Relaxed structures: La3Pd4Ge4

In La3Pd4Ge4, one Ge atom in 12 (5-fold site) was replaced by Si, Ga or Bi. All runs used one cell of 33 atoms, in which the atoms and the lattice relaxed.

La3Pd4Ge4 (C2/m), relaxed in r2SCAN:
{"group": "C2/m", "cell": {"a": 6.111, "b": 25.157, "c": 4.258, "beta": 134.02}, "sites": [["Ge", "4g", 0, 0.4501, 0], ["Ge", "4h", 0, 0.1971, 0.5], ["La", "2a", 0, 0, 0], ["La", "4h", 0, 0.3518, 0.5], ["Pd", "4g", 0, 0.2494, 0], ["Pd", "4h", 0, 0.0975, 0.5]]}

La3Pd4Ge4 (C2/m), relaxed in HSE06:
{"group": "C2/m", "cell": {"a": 6.101, "b": 25.057, "c": 4.241, "beta": 133.61}, "sites": [["Ge", "4g", 0, 0.4499, 0], ["Ge", "4h", 0, 0.1976, 0.5], ["La", "2a", 0, 0, 0], ["La", "4h", 0, 0.3512, 0.5], ["Pd", "4g", 0, 0.2497, 0], ["Pd", "4h", 0, 0.0975, 0.5]]}

Si substituting for Ge (5-fold site) in La3Pd4Ge4 (C2/m), 1 in 12, relaxed in r2SCAN:
33
Lattice="4.2705 4.3963 0 8.5119 -4.3682 0 -2.1353 -2.1981 -12.5465" pbc="T T T"
La 6.38 -6.562 -12.539
La 2.126 -2.189 -12.542
La 6.383 -2.184 -12.539
Ge 4.246 -4.4 -11.282
Ge 8.517 -4.346 -11.282
Ge 4.261 0.009 -11.294
Pd 0 -2.188 -10.104
Pd 4.251 -2.189 -10.104
Pd 8.517 -2.175 -9.987
La 6.381 -4.373 -8.83
La 2.132 0.006 -8.826
La 6.389 0.013 -8.826
Ge 4.259 -2.192 -7.596
Si 8.517 -2.175 -7.56
Ge 4.263 2.21 -7.596
Pd 8.511 -4.313 -6.29
Pd 2.126 -2.189 -6.283
Pd 6.43 -2.179 -6.33
Pd 10.603 -2.171 -6.33
Pd 4.261 0.009 -6.254
Pd 8.523 -0.036 -6.29
Ge 6.381 -4.373 -4.961
Ge 2.125 0.007 -4.955
Ge 6.396 0.011 -4.955
La 4.258 -2.185 -3.723
La 8.517 -2.175 -3.715
La 4.264 2.204 -3.723
Pd 2.131 0.009 -2.451
Pd 6.391 0.009 -2.451
Pd 10.652 0.023 -2.456
Ge 6.396 2.207 -1.259
Ge 6.382 -2.185 -1.25
Ge 2.14 2.203 -1.25

Si substituting for Ge (5-fold site) in La3Pd4Ge4 (C2/m), 1 in 12, relaxed in HSE06:
33
Lattice="4.2604 4.4297 0 8.4637 -4.3743 0 -2.1302 -2.2148 -12.4991" pbc="T T T"
La 6.335 -6.586 -12.492
La 2.111 -2.196 -12.495
La 6.351 -2.181 -12.492
Ge 4.217 -4.413 -11.237
Ge 8.469 -4.354 -11.237
Ge 4.241 0.018 -11.248
Pd -0.006 -2.201 -10.066
Pd 4.229 -2.192 -10.066
Pd 8.473 -2.169 -9.952
La 6.343 -4.384 -8.782
La 2.121 0.013 -8.778
La 6.361 0.024 -8.778
Ge 4.234 -2.195 -7.555
Ge 4.249 2.231 -7.555
Si 8.473 -2.169 -7.518
Pd 8.463 -4.32 -6.268
Pd 2.111 -2.196 -6.254
Pd 6.397 -2.177 -6.301
Pd 10.549 -2.16 -6.301
Pd 8.484 -0.017 -6.268
Pd 4.241 0.018 -6.24
Ge 6.343 -4.384 -4.955
Ge 2.117 0.011 -4.95
Ge 6.366 0.026 -4.95
La 4.234 -2.188 -3.724
La 8.473 -2.169 -3.715
La 4.248 2.225 -3.724
Pd 2.12 0.014 -2.442
Pd 6.362 0.023 -2.442
Pd 10.603 0.046 -2.446
Ge 6.372 2.233 -1.257
Ge 6.348 -2.182 -1.247
Ge 2.134 2.219 -1.247

Ga substituting for Ge (5-fold site) in La3Pd4Ge4 (C2/m), 1 in 12, relaxed in r2SCAN:
33
Lattice="4.2272 4.3826 0 8.4941 -4.4203 0 -2.1136 -2.1913 -12.6212" pbc="T T T"
Ge 4.243 -4.407 -11.363
Ge 0.01 -0.001 -11.363
Ge 4.24 -0.013 -11.375
Pd -0.006 -2.2 -10.174
Pd 4.259 -2.208 -10.174
Pd 8.487 -2.223 -10.138
La 6.374 -4.414 -8.91
La 2.125 -0.018 -8.893
La 6.356 -0.008 -8.893
Ge 4.254 -2.202 -7.672
Ge 4.227 2.176 -7.672
Ga 8.487 -2.223 -7.605
Pd 2.127 -2.204 -6.33
Pd 6.348 -2.221 -6.3
Pd 0 -0.028 -6.29
Pd 4.24 -0.013 -6.307
Pd 8.481 0.003 -6.29
Pd 2.133 2.196 -6.3
Ge 6.374 -4.414 -4.958
Ge 2.122 -0.005 -4.976
Ge 6.359 -0.02 -4.976
La 4.244 -2.2 -3.731
La 8.487 -2.223 -3.734
La 4.237 2.175 -3.731
Pd 2.116 -0.005 -2.467
Pd 6.365 -0.021 -2.467
Pd 10.601 -0.031 -2.452
Ge 6.372 -2.215 -1.256
Ge 10.603 -2.231 -1.256
Ge 6.354 2.179 -1.262
La 4.24 -0.013 0.001
La 8.485 -0.023 -0.002
La 12.717 -0.04 -0.002

Ga substituting for Ge (5-fold site) in La3Pd4Ge4 (C2/m), 1 in 12, relaxed in HSE06:
33
Lattice="4.2059 4.413 0 8.4386 -4.4386 0 -2.103 -2.2065 -12.5836" pbc="T T T"
Ge 4.212 -4.428 -11.326
Ge 0.012 -0.002 -11.326
Ge 4.215 -0.009 -11.341
Pd -0.013 -2.213 -10.15
Pd 4.237 -2.217 -10.15
Pd 8.434 -2.228 -10.111
La 6.331 -4.434 -8.876
La 2.114 -0.023 -8.858
La 6.316 0.006 -8.858
Ge 4.229 -2.2 -7.644
Ga 8.434 -2.228 -7.571
Ge 4.2 2.183 -7.644
Pd 2.112 -2.215 -6.304
Pd 6.309 -2.232 -6.267
Pd 0.002 -0.044 -6.277
Pd 4.215 -0.009 -6.3
Pd 8.428 0.027 -6.277
Pd 2.121 2.215 -6.267
Ge 2.113 -0.004 -4.971
Ge 6.317 -0.013 -4.971
Ge 6.331 -4.434 -4.945
La 4.216 -2.207 -3.73
La 8.434 -2.228 -3.731
La 4.214 2.189 -3.73
Pd 2.099 -0.002 -2.458
Pd 6.33 -0.015 -2.458
Pd 10.537 -0.021 -2.437
Ge 6.335 -2.221 -1.252
Ge 10.533 -2.235 -1.252
Ge 6.318 2.198 -1.262
La 4.215 -0.009 -0.001
La 8.435 -0.012 -0.002
La 4.201 4.408 -0.002

Bi substituting for Ge (5-fold site) in La3Pd4Ge4 (C2/m), 1 in 12, relaxed in r2SCAN:
33
Lattice="4.3107 4.4302 0 8.6343 -4.4422 0 -2.1554 -2.2151 -12.5737" pbc="T T T"
Ge 4.321 -4.393 -11.335
Ge -0.002 -0.045 -11.335
Ge 4.315 -0.004 -11.321
Pd 8.632 -2.225 -10.347
Pd -0.013 -2.227 -10.136
Pd 4.332 -2.211 -10.136
La 2.19 -0.034 -8.867
La 6.44 0.026 -8.867
La 6.477 -4.44 -8.849
Ge 4.288 -2.195 -7.651
Ge 4.342 2.187 -7.651
Bi 8.632 -2.225 -7.615
Pd 2.16 -2.219 -6.327
Pd 4.315 -0.004 -6.284
Pd 6.286 -2.164 -6.178
Pd 0.05 -0.204 -6.171
Pd 8.58 0.196 -6.171
Pd 2.344 2.156 -6.178
Ge 6.477 -4.44 -4.982
Ge 2.193 -0.038 -4.924
Ge 6.437 0.03 -4.924
La 8.632 -2.225 -3.758
La 4.324 -2.227 -3.699
La 4.306 2.219 -3.699
Pd 10.787 -0.01 -2.459
Pd 2.157 -0.013 -2.428
Pd 6.473 0.005 -2.428
Ge 6.499 -2.219 -1.278
Ge 10.765 -2.231 -1.278
Ge 6.47 2.211 -1.252
La 8.627 -4.446 -0.027
La 4.315 -0.004 -0.023
La 8.637 -0.004 -0.027

Bi substituting for Ge (5-fold site) in La3Pd4Ge4 (C2/m), 1 in 12, relaxed in PBEsol:
33
Lattice="4.1761 4.382 0 8.4004 -4.4287 0 -2.088 -2.191 -12.6006" pbc="T T T"
Ge 4.2 -4.371 -11.376
Ge 0.008 -0.042 -11.376
Ge 4.192 -0.016 -11.358
Pd 8.392 -2.23 -10.372
Pd -0.025 -2.207 -10.172
Pd 4.233 -2.207 -10.172
La 6.304 -4.421 -8.912
La 2.132 -0.053 -8.908
La 6.253 0.022 -8.908
Ge 4.19 -2.198 -7.691
Bi 8.392 -2.23 -7.662
Ge 4.195 2.167 -7.691
Pd 2.104 -2.207 -6.325
Pd 4.192 -0.016 -6.328
Pd 6.136 -2.163 -6.161
Pd 0.05 -0.17 -6.21
Pd 8.334 0.139 -6.21
Pd 2.248 2.132 -6.161
Ge 6.304 -4.421 -4.953
Ge 2.141 -0.051 -4.898
Ge 6.244 0.02 -4.898
La 8.392 -2.23 -3.756
La 4.203 -2.221 -3.688
La 4.181 2.19 -3.688
Pd 2.098 -0.017 -2.416
Pd 6.287 -0.014 -2.416
Pd 10.48 -0.039 -2.446
Ge 6.328 -2.219 -1.269
Ge 10.457 -2.241 -1.269
Ge 6.28 2.175 -1.242
La 4.192 -0.016 -0.018
La 8.391 -0.023 -0.03
La 4.17 4.373 -0.03

Bi substituting for Ge (5-fold site) in La3Pd4Ge4 (C2/m), 1 in 12, relaxed in HSE06:
33
Lattice="4.2926 4.4564 0 8.5953 -4.4659 0 -2.1463 -2.2282 -12.5205" pbc="T T T"
Ge 4.309 -4.421 -11.283
Ge -0.01 -0.042 -11.283
Ge 4.296 -0.003 -11.271
Pd 8.594 -2.236 -10.296
Pd -0.009 -2.239 -10.09
Pd 4.309 -2.224 -10.09
La 6.447 -4.464 -8.778
La 2.177 -0.025 -8.81
La 6.415 0.019 -8.81
Ge 4.263 -2.209 -7.601
Bi 8.594 -2.236 -7.571
Ge 4.329 2.202 -7.601
Pd 2.15 -2.231 -6.288
Pd 4.296 -0.003 -6.259
Pd 6.259 -2.169 -6.153
Pd 0.054 -0.201 -6.163
Pd 8.538 0.195 -6.163
Pd 2.332 2.162 -6.153
Ge 6.447 -4.464 -4.986
Ge 2.184 -0.04 -4.919
Ge 6.407 0.034 -4.919
La 8.594 -2.236 -3.756
La 4.311 -2.248 -3.698
La 4.281 2.241 -3.698
Pd 10.74 -0.008 -2.451
Pd 2.149 -0.012 -2.42
Pd 6.443 0.005 -2.42
Ge 6.473 -2.23 -1.274
Ge 10.714 -2.242 -1.274
Ge 6.442 2.225 -1.254
La -0.004 -0.003 -0.027
La 4.296 -0.003 -0.022
La 8.596 -0.003 -0.027
